Ta3Ge5 (P4/mmm)

The starting structure is that of Ti3Al5 (P4/mmm), with Al replaced by Ge and Ti replaced by Ta.

How was it computed?
VASP relaxed the cell in r2SCAN, with PBE PAW potentials (Ge_d, Ta_pv), a 500 eV cutoff, Gaussian smearing of 0.1 eV. A copy was also relaxed with PBEsol (VASP) and the machine-learned potential PET-OMAD-S.

Computing times, on virtual CPUs of a shared server
Method | k-points | One run
r2SCAN (VASP) | 9×9×5 | not given
r2SCAN (GPAW) | 9×9×5 | 3.4 min on 2 CPUs
PBEsol (VASP) | 9×9×5 | not given
MS2 (GPAW) | 9×9×5 | 3.5 min on 2 CPUs
PET-OMAD-S | n/a | under 1 s on 1 CPU
One run is the wall time to compute the 8-atom cell from scratch, at fixed geometry with those k-points, plus any analysis of its bands, orbitals and charges, which differs between methods.

A machine-learned potential finds that this structure, once disturbed, distorts and gains at least 192 meV per atom. The density of states is a broadened average over interpolated bands, and can be 20% or more from the value at the Fermi level itself.

Where are the atoms?
The crystal is tetragonal (P4/mmm). Its primitive cell in JSON:
{"lattice_angstrom": [[4.2902, 0.0, 0.0], [0.0, 4.2902, 0.0], [0.0, 0.0, 7.2894]], "species": ["Ge", "Ge", "Ge", "Ge", "Ge", "Ta", "Ta", "Ta"], "fractional": [[0.0, 0.5, 0.2528], [0.0, 0.5, 0.7472], [0.5, 0.0, 0.2528], [0.5, 0.0, 0.7472], [0.0, 0.0, 0.0], [0.0, 0.0, 0.5], [0.5, 0.5, 0.0], [0.5, 0.5, 0.5]]}

What does the calculation predict?
Formation energy (eV/atom): r2SCAN gives 0.323, PBEsol gives 0.170, PET-OMAD-S gives 0.127
Volume per atom (Å³): r2SCAN gives 16.77, PBEsol gives 16.54, PET-OMAD-S gives 16.46
Density of states at E_F (states/eV per atom): r2SCAN gives 0.71, PBEsol gives 0.79

It has no band gap in r2SCAN, and the states at the Fermi level are mainly Ta d.

What is known of its stability?
At 0 K, PET-OMAD-S finds it unstable against strain. In r2SCAN it is unstable against its elements.